Relaxed structures: BaIrPdO6

Biaxial strain was applied to BaIrPdO6 in the (0001) plane. Positive strain is tensile. The atoms and the rest of the lattice relaxed, so that the only stress is the imposed one.

BaIrPdO6 (P312), spin-polarized, relaxed in MS1 (VASP):
{"group": "P312", "cell": {"a": 5.251, "c": 5.774}, "sites": [["Ba", "1a", 0, 0, 0], ["Ir", "1f", "2/3", "1/3", 0.5], ["O", "6l", 0.3779, 0.0081, 0.6862], ["Pd", "1d", "1/3", "2/3", 0.5]]}

BaIrPdO6 (P312), spin-polarized, relaxed in HSE06 (our DFT code):
{"group": "P312", "cell": {"a": 5.197, "c": 5.77}, "sites": [["Ba", "1a", 0, 0, 0], ["Ir", "1f", "2/3", "1/3", 0.5], ["O", "6l", 0.3785, 0.0094, 0.6838], ["Pd", "1d", "1/3", "2/3", 0.5]]}

BaIrPdO6 (P312), -0.8% biaxial strain in the (0001) plane, spin-polarized, relaxed in r2SCAN (our DFT code):
{"group": "P312", "cell": {"a": 5.187, "c": 5.818}, "sites": [["Ba", "1a", 0, 0, 0], ["Ir", "1f", "2/3", "1/3", 0.5], ["O", "6l", 0.377, 0.0091, 0.6856], ["Pd", "1d", "1/3", "2/3", 0.5]]}

BaIrPdO6 (P312), -0.8% biaxial strain in the (0001) plane, spin-polarized, relaxed in PBEsol (our DFT code):
{"group": "P312", "cell": {"a": 5.189, "c": 5.712}, "sites": [["Ba", "1a", 0, 0, 0], ["Ir", "1f", "2/3", "1/3", 0.5], ["O", "6l", 0.3777, 0.008, 0.6883], ["Pd", "1d", "1/3", "2/3", 0.5]]}

BaIrPdO6 (P312), -0.8% biaxial strain in the (0001) plane, spin-polarized, relaxed in MS1 (VASP):
{"group": "P312", "cell": {"a": 5.209, "c": 5.826}, "sites": [["Ba", "1a", 0, 0, 0], ["Ir", "1f", "2/3", "1/3", 0.5], ["O", "6l", 0.3765, 0.0078, 0.6859], ["Pd", "1d", "1/3", "2/3", 0.5]]}

BaIrPdO6 (P312), -0.8% biaxial strain in the (0001) plane, spin-polarized, relaxed in HSE06 (our DFT code):
{"group": "P312", "cell": {"a": 5.156, "c": 5.817}, "sites": [["Ba", "1a", 0, 0, 0], ["Ir", "1f", "2/3", "1/3", 0.5], ["O", "6l", 0.3773, 0.009, 0.6837], ["Pd", "1d", "1/3", "2/3", 0.5]]}

BaIrPdO6 (P312), -1.6% biaxial strain in the (0001) plane, spin-polarized, relaxed in r2SCAN (our DFT code):
{"group": "P312", "cell": {"a": 5.145, "c": 5.868}, "sites": [["Ba", "1a", 0, 0, 0], ["Ir", "1f", "2/3", "1/3", 0.5], ["O", "6l", 0.3756, 0.0088, 0.6855], ["Pd", "1d", "1/3", "2/3", 0.5]]}

BaIrPdO6 (P312), -1.6% biaxial strain in the (0001) plane, spin-polarized, relaxed in PBEsol (our DFT code):
{"group": "P312", "cell": {"a": 5.148, "c": 5.769}, "sites": [["Ba", "1a", 0, 0, 0], ["Ir", "1f", "2/3", "1/3", 0.5], ["O", "6l", 0.3759, 0.0077, 0.6879], ["Pd", "1d", "1/3", "2/3", 0.5]]}

BaIrPdO6 (P312), -1.6% biaxial strain in the (0001) plane, spin-polarized, relaxed in MS1 (VASP):
{"group": "P312", "cell": {"a": 5.167, "c": 5.876}, "sites": [["Ba", "1a", 0, 0, 0], ["Ir", "1f", "2/3", "1/3", 0.5], ["O", "6l", 0.3751, 0.0075, 0.6858], ["Pd", "1d", "1/3", "2/3", 0.5]]}

BaIrPdO6 (P312), -1.6% biaxial strain in the (0001) plane, spin-polarized, relaxed in HSE06 (our DFT code):
{"group": "P312", "cell": {"a": 5.114, "c": 5.866}, "sites": [["Ba", "1a", 0, 0, 0], ["Ir", "1f", "2/3", "1/3", 0.5], ["O", "6l", 0.3758, 0.0088, 0.6835], ["Pd", "1d", "1/3", "2/3", 0.5]]}

BaIrPdO6 (P312), -2.4% biaxial strain in the (0001) plane, spin-polarized, relaxed in r2SCAN (our DFT code):
{"group": "P312", "cell": {"a": 5.103, "c": 5.921}, "sites": [["Ba", "1a", 0, 0, 0], ["Ir", "1f", "2/3", "1/3", 0.5], ["O", "6l", 0.374, 0.0085, 0.6852], ["Pd", "1d", "1/3", "2/3", 0.5]]}

BaIrPdO6 (P312), -2.4% biaxial strain in the (0001) plane, spin-polarized, relaxed in PBEsol (our DFT code):
{"group": "P312", "cell": {"a": 5.106, "c": 5.825}, "sites": [["Ba", "1a", 0, 0, 0], ["Ir", "1f", "2/3", "1/3", 0.5], ["O", "6l", 0.3741, 0.0075, 0.6876], ["Pd", "1d", "1/3", "2/3", 0.5]]}

BaIrPdO6 (P312), -2.4% biaxial strain in the (0001) plane, spin-polarized, relaxed in MS1 (VASP):
{"group": "P312", "cell": {"a": 5.125, "c": 5.927}, "sites": [["Ba", "1a", 0, 0, 0], ["Ir", "1f", "2/3", "1/3", 0.5], ["O", "6l", 0.3736, 0.0072, 0.6856], ["Pd", "1d", "1/3", "2/3", 0.5]]}

BaIrPdO6 (P312), -2.4% biaxial strain in the (0001) plane, spin-polarized, relaxed in HSE06 (our DFT code):
{"group": "P312", "cell": {"a": 5.073, "c": 5.913}, "sites": [["Ba", "1a", 0, 0, 0], ["Ir", "1f", "2/3", "1/3", 0.5], ["O", "6l", 0.3743, 0.0085, 0.6834], ["Pd", "1d", "1/3", "2/3", 0.5]]}

BaIrPdO6 (P312), -2.4% biaxial strain in the (0001) plane, other dimensions held, spin-polarized, relaxed in r2SCAN (our DFT code):
{"group": "P312", "cell": {"a": 5.103, "c": 5.767}, "sites": [["Ba", "1a", 0, 0, 0], ["Ir", "1f", "2/3", "1/3", 0.5], ["O", "6l", 0.3754, 0.0082, 0.6892], ["Pd", "1d", "1/3", "2/3", 0.5]]}

BaIrPdO6 (P312), -2.4% biaxial strain in the (0001) plane, other dimensions held, spin-polarized, relaxed in PBEsol (our DFT code):
{"group": "P312", "cell": {"a": 5.106, "c": 5.655}, "sites": [["Ba", "1a", 0, 0, 0], ["Ir", "1f", "2/3", "1/3", 0.5], ["O", "6l", 0.3763, 0.007, 0.6924], ["Pd", "1d", "1/3", "2/3", 0.5]]}

BaIrPdO6 (P312), -2.4% biaxial strain in the (0001) plane, other dimensions held, spin-polarized, relaxed in MS1 (VASP):
{"group": "P312", "cell": {"a": 5.125, "c": 5.775}, "sites": [["Ba", "1a", 0, 0, 0], ["Ir", "1f", "2/3", "1/3", 0.5], ["O", "6l", 0.3747, 0.0069, 0.6895], ["Pd", "1d", "1/3", "2/3", 0.5]]}

BaIrPdO6 (P312), -2.4% biaxial strain in the (0001) plane, other dimensions held, spin-polarized, relaxed in HSE06 (our DFT code):
{"group": "P312", "cell": {"a": 5.073, "c": 5.769}, "sites": [["Ba", "1a", 0, 0, 0], ["Ir", "1f", "2/3", "1/3", 0.5], ["O", "6l", 0.375, 0.0082, 0.6869], ["Pd", "1d", "1/3", "2/3", 0.5]]}
